Relaxed structures: Ag9Cu

Films of Ag9Cu with (110) faces were cut to different thicknesses. Each has the bulk's composition, and bare surfaces. Indices refer to the conventional cell of the ordered crystal (Pmmm). On the cubic axes of the simpler crystal in which Cu and Ag aren't told apart, (110) is of the type {111}. The in-plane lattice was held at the bulk's, and all atoms relaxed.

Ag9Cu (Pmmm), relaxed in r2SCAN:
{"group": "Pmmm", "cell": {"a": 2.855, "b": 4.021, "c": 14.579}, "sites": [["Ag", "1h", 0.5, 0.5, 0.5], ["Ag", "2q", 0, 0, 0.1928], ["Ag", "2q", 0, 0, 0.3976], ["Ag", "2t", 0.5, 0.5, 0.0931], ["Ag", "2t", 0.5, 0.5, 0.2959], ["Cu", "1a", 0, 0, 0]]}

Ag9Cu (Pmmm), relaxed in PBEsol:
{"group": "Pmmm", "cell": {"a": 2.827, "b": 3.97, "c": 14.403}, "sites": [["Ag", "1h", 0.5, 0.5, 0.5], ["Ag", "2q", 0, 0, 0.1933], ["Ag", "2q", 0, 0, 0.3978], ["Ag", "2t", 0.5, 0.5, 0.0935], ["Ag", "2t", 0.5, 0.5, 0.2961], ["Cu", "1a", 0, 0, 0]]}

The (110) surface of Ag9Cu (Pmmm), 4.6 Å film, relaxed in r2SCAN:
20
Lattice="14.5802 0 0 0 4.9304 0 0 0 15.3144" pbc="T T F"
Ag 1.388 0.669 6.476
Ag 4.329 0.678 6.479
Ag 7.29 0.685 6.48
Ag 10.251 0.678 6.479
Ag 13.192 0.669 6.476
Ag 2.825 3.14 6.473
Ag 5.8 3.146 6.476
Ag 8.781 3.146 6.476
Ag 11.756 3.14 6.473
Cu 0 3.098 6.706
Cu 0 1.505 8.608
Ag 2.825 1.464 8.842
Ag 5.8 1.457 8.839
Ag 8.781 1.457 8.839
Ag 11.756 1.464 8.842
Ag 1.388 3.935 8.838
Ag 4.329 3.926 8.836
Ag 7.29 3.919 8.835
Ag 10.251 3.926 8.836
Ag 13.192 3.935 8.838

The (110) surface of Ag9Cu (Pmmm), 4.6 Å film, relaxed in PBEsol:
20
Lattice="14.4038 0 0 0 4.873 0 0 0 15.3144" pbc="T T F"
Ag 1.376 0.662 6.489
Ag 4.281 0.67 6.494
Ag 7.202 0.676 6.495
Ag 10.123 0.67 6.494
Ag 13.028 0.662 6.489
Ag 2.798 3.103 6.488
Ag 5.732 3.11 6.488
Ag 8.671 3.11 6.488
Ag 11.606 3.103 6.488
Cu 0 3.069 6.7
Cu 0 1.481 8.614
Ag 2.798 1.447 8.826
Ag 5.732 1.44 8.827
Ag 8.671 1.44 8.827
Ag 11.606 1.447 8.826
Ag 1.376 3.888 8.825
Ag 4.281 3.88 8.821
Ag 7.202 3.874 8.819
Ag 10.123 3.88 8.821
Ag 13.028 3.888 8.825

The (110) surface of Ag9Cu (Pmmm), 6.9 Å film, relaxed in r2SCAN:
30
Lattice="14.5802 0 0 0 4.9304 0 0 0 17.6287" pbc="T T F"
Ag 1.379 0.641 6.534
Ag 4.334 0.645 6.467
Ag 10.247 0.645 6.467
Ag 13.201 0.641 6.534
Ag 7.29 0.65 6.462
Ag 2.823 3.108 6.467
Ag 5.809 3.114 6.465
Ag 8.771 3.114 6.465
Ag 11.757 3.108 6.467
Cu 0 2.999 6.748
Cu 0 1.426 8.814
Ag 2.857 1.426 8.814
Ag 5.813 1.426 8.814
Ag 8.767 1.426 8.814
Ag 11.723 1.426 8.814
Ag 1.397 3.891 8.814
Ag 4.336 3.891 8.814
Ag 7.29 3.891 8.814
Ag 10.244 3.891 8.814
Ag 13.183 3.891 8.814
Cu 0 4.782 10.881
Ag 1.379 2.21 11.094
Ag 13.201 2.21 11.094
Ag 4.334 2.206 11.161
Ag 7.29 2.201 11.166
Ag 10.247 2.206 11.161
Ag 2.823 4.674 11.162
Ag 5.809 4.668 11.164
Ag 8.771 4.668 11.164
Ag 11.757 4.674 11.162

The (110) surface of Ag9Cu (Pmmm), 6.9 Å film, relaxed in PBEsol:
30
Lattice="14.4038 0 0 0 4.873 0 0 0 17.6287" pbc="T T F"
Ag 4.283 0.637 6.497
Ag 7.202 0.641 6.492
Ag 10.121 0.637 6.497
Ag 2.796 3.071 6.493
Ag 5.741 3.076 6.493
Ag 8.663 3.076 6.493
Ag 11.608 3.071 6.493
Ag 1.365 0.634 6.557
Ag 13.038 0.634 6.557
Cu 0 2.982 6.75
Cu 0 1.409 8.814
Ag 2.825 1.409 8.814
Ag 5.744 1.409 8.814
Ag 8.659 1.409 8.814
Ag 11.579 1.409 8.814
Ag 1.383 3.846 8.814
Ag 4.285 3.846 8.814
Ag 7.202 3.846 8.814
Ag 10.119 3.846 8.814
Ag 13.021 3.846 8.814
Cu 0 4.709 10.879
Ag 1.365 2.184 11.072
Ag 4.283 2.181 11.132
Ag 7.202 2.177 11.137
Ag 10.121 2.181 11.132
Ag 13.038 2.184 11.072
Ag 2.796 4.62 11.136
Ag 5.741 4.615 11.136
Ag 8.663 4.615 11.136
Ag 11.608 4.62 11.136

The (110) surface of Ag9Cu (Pmmm), 9.3 Å film, relaxed in r2SCAN:
40
Lattice="14.5802 0 0 0 4.9304 0 0 0 19.9431" pbc="T T F"
Ag 1.371 0.57 6.546
Ag 4.32 0.586 6.454
Ag 7.29 0.593 6.454
Ag 10.26 0.586 6.454
Ag 13.21 0.57 6.546
Ag 2.803 3.046 6.472
Ag 11.778 3.046 6.472
Ag 5.8 3.056 6.453
Ag 8.781 3.056 6.453
Cu 0 2.917 6.792
Ag 2.854 1.388 8.809
Ag 5.814 1.383 8.803
Ag 8.766 1.383 8.803
Ag 11.727 1.388 8.809
Ag 4.335 3.846 8.798
Ag 7.29 3.848 8.8
Ag 10.246 3.846 8.798
Cu 0 1.348 8.855
Ag 1.378 3.862 8.856
Ag 13.202 3.862 8.856
Ag 1.378 2.168 11.087
Ag 4.335 2.183 11.145
Ag 7.29 2.181 11.143
Ag 10.246 2.183 11.145
Ag 13.202 2.168 11.087
Ag 2.854 4.641 11.135
Ag 5.814 4.646 11.14
Ag 8.766 4.646 11.14
Ag 11.727 4.641 11.135
Cu 0 4.681 11.088
Cu 0 3.112 13.151
Ag 1.371 0.528 13.397
Ag 13.21 0.528 13.397
Ag 4.32 0.513 13.489
Ag 7.29 0.505 13.489
Ag 10.26 0.513 13.489
Ag 2.803 2.983 13.471
Ag 5.8 2.973 13.49
Ag 8.781 2.973 13.49
Ag 11.778 2.983 13.471

The (110) surface of Ag9Cu (Pmmm), 9.3 Å film, relaxed in PBEsol:
40
Lattice="14.4038 0 0 0 4.873 0 0 0 19.9431" pbc="T T F"
Ag 4.272 0.576 6.498
Ag 7.202 0.582 6.498
Ag 10.132 0.576 6.498
Ag 2.779 3.008 6.513
Ag 5.733 3.016 6.495
Ag 8.671 3.016 6.495
Ag 11.625 3.008 6.513
Ag 1.359 0.564 6.582
Ag 13.044 0.564 6.582
Cu 0 2.903 6.801
Ag 2.824 1.369 8.822
Ag 5.745 1.365 8.817
Ag 8.659 1.365 8.817
Ag 11.58 1.369 8.822
Ag 4.284 3.8 8.811
Ag 7.202 3.8 8.811
Ag 10.12 3.8 8.811
Cu 0 1.337 8.864
Ag 1.367 3.813 8.864
Ag 13.036 3.813 8.864
Ag 1.367 2.146 11.079
Ag 13.036 2.146 11.079
Ag 4.284 2.159 11.132
Ag 7.202 2.159 11.132
Ag 10.12 2.159 11.132
Cu 0 4.622 11.079
Ag 2.824 4.59 11.121
Ag 5.745 4.594 11.126
Ag 8.659 4.594 11.126
Ag 11.58 4.59 11.121
Cu 0 3.056 13.142
Ag 1.359 0.522 13.361
Ag 4.272 0.51 13.445
Ag 7.202 0.504 13.445
Ag 10.132 0.51 13.445
Ag 13.044 0.522 13.361
Ag 5.733 2.943 13.448
Ag 8.671 2.943 13.448
Ag 2.779 2.951 13.43
Ag 11.625 2.951 13.43
